Relaxed structures from a DFT study of Bi on Al's site in Al2O3 (R-3c); neutral

They can include metastable forms, forms that only their symmetry keeps from distorting, and reference structures, such as a clean host or a free molecule. Many lattices were held, and may come from another functional.

A supercell with the defect (31 Al, 1 Bi and 48 O atoms), relaxed in r2SCAN:
80
Lattice="-4.7539 -8.2341 0 -9.5079 0 0 -4.7539 -2.7447 -8.6536" pbc="T T T"
Al -14.262 -8.234 -8.411
Al -9.515 -8.14 -8.442
Al -11.803 -4.159 -8.442
Al -7.209 -4.169 -8.442
O -8.385 -9.232 -7.588
O -11.148 -8.378 -7.554
O -8.756 -6.695 -7.585
O -10.931 -5.539 -7.585
O -6.186 -5.466 -7.555
O -13.315 -4.591 -7.587
O -8.84 -4.233 -7.584
O -11.191 -2.623 -7.554
O -6.827 -2.643 -7.589
O -13.438 -9.565 -7.542
O -15.827 -8.28 -7.542
O -13.52 -6.855 -7.542
Bi -4.754 -2.743 -7.089
Al -11.874 -6.879 -6.724
Al -7.123 -6.843 -6.724
Al -9.528 -2.746 -6.724
Al -9.509 -5.489 -6.251
Al -11.977 -9.591 -6.215
Al -16.58 -9.536 -6.215
Al -14.231 -5.576 -6.215
O -14.976 -9.713 -5.369
O -12.626 -8.115 -5.369
O -7.85 -8.095 -5.372
O -15.185 -6.877 -5.369
O -10.423 -6.867 -5.407
O -12.593 -5.625 -5.371
O -7.858 -5.594 -5.407
O -10.245 -4.009 -5.408
O -8.082 -2.751 -5.371
O -10.331 -9.683 -5.327
O -5.466 -4.107 -5.328
O -12.727 -2.68 -5.326
Al -9.515 -8.228 -4.559
Al -11.877 -4.114 -4.558
Al -7.133 -4.127 -4.559
Al -14.263 -8.234 -4.531
Al -11.885 -6.857 -4.071
Al -7.137 -6.863 -4.071
Al -9.505 -2.748 -4.071
Al -4.754 -2.745 -4.12
O -10.989 -8.221 -3.205
O -6.207 -8.233 -3.215
O -13.535 -6.977 -3.214
O -8.794 -6.966 -3.247
O -11.146 -5.369 -3.248
O -6.405 -5.404 -3.205
O -8.586 -4.133 -3.248
O -3.82 -4.101 -3.25
O -6.396 -2.875 -3.249
O -11.132 -2.844 -3.204
O -8.785 -1.257 -3.214
O -4.048 -1.256 -3.25
Al -9.509 -5.49 -2.405
Al -4.73 -5.477 -2.416
Al -7.133 -1.401 -2.416
Al -2.401 -1.358 -2.416
Al -14.263 -8.234 -1.902
Al -9.53 -8.23 -1.941
Al -11.871 -4.101 -1.942
Al -7.125 -4.138 -1.942
O -7.894 -8.353 -1.135
O -10.239 -6.746 -1.086
O -12.795 -5.457 -1.135
O -8.057 -5.495 -1.087
O -10.23 -4.231 -1.086
O -5.477 -4.228 -1.089
O -7.838 -2.66 -1.136
O -3.111 -2.631 -1.089
O -5.677 -1.379 -1.088
O -12.64 -8.339 -0.999
O -5.477 -6.778 -1
O -10.411 -1.355 -1.001
Al -7.204 -6.872 -0.244
Al -11.858 -6.794 -0.243
Al -9.465 -2.803 -0.244
Al -4.755 -2.745 -0.24

A supercell with the defect (63 Al, 1 Bi and 96 O atoms), relaxed in r2SCAN:
160
Lattice="9.5079 -5.4894 -4.3268 0 10.9788 -4.3268 9.5079 5.4894 4.3268" pbc="T T T"
Bi 9.508 5.49 -7.093
Al 9.532 2.66 -6.223
Al 7.046 6.883 -6.223
Al 11.946 6.925 -6.223
O 8.781 -1.47 -5.413
O 8.574 1.348 -5.401
O 11.178 2.612 -5.388
O 6.181 5.482 -5.388
O 13.561 6.752 -5.401
O 6.388 8.369 -5.401
O 11.164 8.375 -5.388
O 8.793 4.131 -5.332
O 11.042 5.549 -5.332
O 8.689 6.788 -5.332
Al 9.522 0.023 -4.56
Al 7.125 4.104 -4.552
Al 11.9 4.119 -4.552
Al 4.767 8.211 -4.561
Al 9.499 8.246 -4.552
Al 14.235 8.235 -4.56
Al 9.501 -2.644 -4.12
Al 7.126 1.368 -4.08
Al 11.894 1.377 -4.088
Al 4.754 5.48 -4.088
Al 9.508 5.49 -4.108
Al 14.268 5.487 -4.08
Al 2.468 9.562 -4.12
Al 7.13 9.613 -4.08
Al 11.876 9.612 -4.088
Al 16.555 9.551 -4.12
O 10.645 -3.742 -3.269
O 10.239 -1.196 -3.254
O 12.812 0.009 -3.251
O 3.11 5.369 -3.251
O 3.352 8.199 -3.254
O 0.945 9.121 -3.269
O 14.932 9.466 -3.254
O 12.602 11.091 -3.251
O 16.934 11.09 -3.269
O 7.86 -2.872 -3.236
O 5.48 -1.244 -3.247
O 8.048 0.001 -3.243
O 5.478 1.264 -3.247
O 10.235 1.287 -3.248
O 7.848 2.84 -3.223
O 12.618 2.861 -3.243
O 5.676 4.111 -3.243
O 10.438 4.128 -3.235
O 15.183 4.112 -3.247
O 7.863 5.365 -3.235
O 12.632 5.377 -3.223
O 17.354 5.368 -3.247
O 5.505 6.962 -3.249
O 10.222 6.976 -3.235
O 14.992 6.97 -3.243
O 12.784 8.221 -3.249
O 17.573 8.243 -3.236
O 8.044 8.252 -3.223
O 5.484 9.499 -3.243
O 10.23 9.497 -3.243
O 3.091 11.097 -3.236
O 7.863 11.093 -3.247
O 5.69 12.345 -3.247
Al 7.132 -1.367 -2.401
Al 11.892 -1.36 -2.413
Al 4.756 2.748 -2.408
Al 14.258 2.745 -2.408
Al 9.509 2.759 -2.404
Al 2.384 6.849 -2.413
Al 7.142 6.854 -2.404
Al 11.872 6.856 -2.404
Al 16.634 6.86 -2.401
Al 4.758 10.975 -2.401
Al 9.51 10.976 -2.408
Al 14.247 10.979 -2.413
Al 4.76 0.002 -1.93
Al 9.508 0.015 -1.922
Al 14.244 0.006 -1.945
Al 2.391 4.13 -1.945
Al 7.137 4.117 -1.921
Al 11.882 4.123 -1.921
Al 16.635 4.121 -1.93
Al 4.766 8.227 -1.922
Al 9.505 8.229 -1.921
Al 14.249 8.227 -1.922
Al 7.129 12.346 -1.93
Al 11.889 12.333 -1.945
O 3.844 -1.38 -1.087
O 8.586 -1.364 -1.082
O 13.338 -1.359 -1.077
O 6.404 -0.106 -1.082
O 11.155 -0.098 -1.089
O 15.879 -0.115 -1.136
O 4.045 1.488 -1.087
O 8.781 1.489 -1.077
O 13.522 1.494 -1.1
O 6.223 2.744 -1.077
O 1.468 2.774 -1.136
O 10.959 2.754 -1.081
O 15.705 2.759 -1.087
O 4.04 4.011 -1.1
O 8.78 4.009 -1.071
O 13.528 4.018 -1.077
O 1.662 5.597 -1.077
O 6.413 5.6 -1.081
O 11.154 5.6 -1.071
O 15.906 5.599 -1.082
O 3.845 6.857 -1.089
O 8.589 6.86 -1.071
O 13.336 6.86 -1.077
O 6.407 8.12 -1.077
O 11.151 8.114 -1.081
O 15.904 8.118 -1.082
O 4.033 9.715 -1.082
O 8.773 9.707 -1.077
O 13.523 9.71 -1.089
O 6.214 10.976 -1.082
O 10.961 10.964 -1.1
O 8.774 12.221 -1.087
O 13.524 12.231 -1.077
O 6.391 13.829 -1.087
O 11.176 13.81 -1.136
O 1.629 -0.102 -1.012
O 18.289 1.462 -1.012
O 8.605 15.108 -1.012
Al 11.879 1.377 -0.253
Al 4.761 5.492 -0.253
Al 11.884 9.599 -0.253
Al 2.425 1.444 -0.25
Al 7.14 1.368 -0.241
Al 16.553 1.378 -0.25
Al 9.508 5.49 -0.236
Al 14.262 5.5 -0.241
Al 7.122 9.601 -0.241
Al 9.546 13.647 -0.25
Al 9.508 2.745 0.242
Al 4.807 2.762 0.234
Al 14.22 2.782 0.234
Al 7.131 6.862 0.242
Al 11.885 6.862 0.242
Al 9.497 10.925 0.234
O 10.42 1.366 1.07
O 15.072 1.453 1.105
O 7.865 2.644 1.099
O 12.588 2.642 1.059
O 3.23 2.689 1.105
O 5.502 4.246 1.059
O 10.227 4.232 1.098
O 8.06 5.495 1.098
O 12.793 5.489 1.099
O 10.237 6.741 1.098
O 5.48 6.762 1.07
O 7.865 8.335 1.099
O 12.623 8.342 1.07
O 10.434 9.581 1.058
O 10.221 12.327 1.105
Al 7.122 4.133 1.913
Al 11.876 4.102 1.913
Al 9.526 8.234 1.913
Al 9.508 5.49 2.409

A supercell with the defect (31 Al, 1 Bi and 48 O atoms), relaxed in HSE06:
80
Lattice="-4.7509 -8.2288 0 -9.5018 0 0 -4.7509 -2.7429 -8.6486" pbc="T T T"
Al -14.252 -8.228 -8.412
Al -9.508 -8.134 -8.444
Al -11.794 -4.155 -8.444
Al -7.204 -4.166 -8.445
O -8.38 -9.227 -7.591
O -11.14 -8.371 -7.557
O -8.749 -6.689 -7.588
O -10.923 -5.535 -7.588
O -6.181 -5.462 -7.558
O -13.306 -4.587 -7.591
O -8.833 -4.23 -7.588
O -11.183 -2.62 -7.557
O -6.821 -2.641 -7.592
O -13.428 -9.558 -7.544
O -15.817 -8.274 -7.544
O -13.511 -6.849 -7.545
Bi -4.75 -2.741 -7.086
Al -11.866 -6.873 -6.729
Al -7.118 -6.839 -6.73
Al -9.521 -2.744 -6.729
Al -9.502 -5.485 -6.254
Al -11.97 -9.583 -6.219
Al -16.567 -9.528 -6.218
Al -14.221 -5.574 -6.218
O -14.965 -9.707 -5.372
O -12.617 -8.109 -5.372
O -7.844 -8.089 -5.376
O -15.175 -6.872 -5.372
O -10.416 -6.862 -5.411
O -12.584 -5.621 -5.375
O -7.852 -5.59 -5.412
O -10.238 -4.006 -5.413
O -8.076 -2.749 -5.375
O -10.322 -9.677 -5.334
O -5.462 -4.102 -5.335
O -12.72 -2.678 -5.333
Al -9.509 -8.222 -4.565
Al -11.868 -4.111 -4.565
Al -7.128 -4.124 -4.565
Al -14.253 -8.229 -4.536
Al -11.876 -6.852 -4.075
Al -7.131 -6.859 -4.076
Al -9.497 -2.746 -4.075
Al -4.751 -2.742 -4.123
O -8.788 -6.962 -3.253
O -11.137 -5.364 -3.254
O -8.579 -4.13 -3.254
O -3.816 -4.097 -3.256
O -6.391 -2.873 -3.256
O -4.045 -1.254 -3.256
O -10.982 -8.215 -3.21
O -6.202 -8.227 -3.22
O -13.526 -6.972 -3.219
O -6.4 -5.4 -3.211
O -11.124 -2.841 -3.21
O -8.778 -1.256 -3.219
Al -9.502 -5.486 -2.412
Al -4.726 -5.472 -2.424
Al -7.128 -1.4 -2.423
Al -2.399 -1.356 -2.424
Al -14.253 -8.228 -1.906
Al -9.524 -8.224 -1.947
Al -11.862 -4.098 -1.947
Al -7.12 -4.135 -1.947
O -7.888 -8.348 -1.143
O -10.232 -6.74 -1.093
O -12.786 -5.453 -1.143
O -8.051 -5.492 -1.093
O -10.222 -4.228 -1.093
O -5.472 -4.225 -1.096
O -7.832 -2.658 -1.144
O -3.108 -2.628 -1.096
O -5.673 -1.377 -1.095
O -12.631 -8.333 -1.005
O -5.473 -6.773 -1.006
O -10.404 -1.353 -1.007
Al -7.198 -6.868 -0.252
Al -11.851 -6.79 -0.252
Al -9.458 -2.799 -0.252
Al -4.751 -2.743 -0.249

A supercell with the defect (31 Al, 1 Bi and 48 O atoms), relaxed in PBEsol:
80
Lattice="-4.7727 -8.2666 0 -9.5455 0 0 -4.7727 -2.7555 -8.6721" pbc="T T T"
Al -9.554 -8.173 -8.465
Al -11.848 -4.172 -8.464
Al -7.235 -4.186 -8.465
Al -14.318 -8.266 -8.435
O -13.486 -9.601 -7.566
O -8.417 -9.266 -7.606
O -11.194 -8.411 -7.578
O -15.891 -8.316 -7.566
O -13.576 -6.878 -7.566
O -8.791 -6.719 -7.609
O -10.972 -5.56 -7.609
O -6.207 -5.488 -7.579
O -13.365 -4.61 -7.605
O -8.874 -4.25 -7.609
O -6.855 -2.653 -7.607
O -11.234 -2.629 -7.579
Bi -4.771 -2.753 -7.116
Al -11.922 -6.904 -6.749
Al -7.151 -6.872 -6.75
Al -9.563 -2.756 -6.75
Al -9.546 -5.51 -6.269
Al -16.645 -9.575 -6.232
Al -12.021 -9.627 -6.232
Al -14.288 -5.596 -6.232
O -15.032 -9.754 -5.388
O -12.674 -8.144 -5.388
O -7.879 -8.125 -5.39
O -15.247 -6.904 -5.388
O -10.465 -6.894 -5.426
O -12.641 -5.649 -5.39
O -7.887 -5.618 -5.427
O -10.284 -4.023 -5.428
O -8.115 -2.761 -5.39
O -10.37 -9.724 -5.347
O -5.485 -4.121 -5.348
O -12.78 -2.689 -5.346
Al -14.318 -8.266 -4.551
Al -9.552 -8.26 -4.58
Al -11.923 -4.13 -4.58
Al -7.16 -4.142 -4.58
Al -11.931 -6.883 -4.084
Al -7.164 -6.89 -4.085
Al -9.541 -2.759 -4.084
Al -4.772 -2.755 -4.137
O -8.829 -6.995 -3.262
O -11.19 -5.387 -3.262
O -8.617 -4.148 -3.263
O -3.833 -4.116 -3.265
O -6.421 -2.887 -3.265
O -4.065 -1.259 -3.265
O -11.03 -8.252 -3.219
O -6.229 -8.264 -3.229
O -13.588 -7.006 -3.227
O -6.431 -5.423 -3.22
O -11.175 -2.857 -3.219
O -8.82 -1.259 -3.228
Al -9.545 -5.511 -2.422
Al -4.749 -5.498 -2.433
Al -7.16 -1.405 -2.432
Al -2.409 -1.364 -2.433
Al -9.566 -8.262 -1.95
Al -7.154 -4.152 -1.951
Al -11.918 -4.118 -1.951
Al -14.319 -8.266 -1.91
O -7.921 -8.389 -1.144
O -10.277 -6.771 -1.096
O -12.848 -5.48 -1.144
O -8.09 -5.515 -1.097
O -10.269 -4.25 -1.097
O -5.498 -4.245 -1.101
O -7.868 -2.667 -1.145
O -3.122 -2.641 -1.101
O -5.699 -1.383 -1.1
O -12.688 -8.372 -1.006
O -5.498 -6.803 -1.008
O -10.453 -1.36 -1.009
Al -7.231 -6.898 -0.253
Al -11.904 -6.821 -0.253
Al -9.502 -2.813 -0.253
Al -4.773 -2.755 -0.253
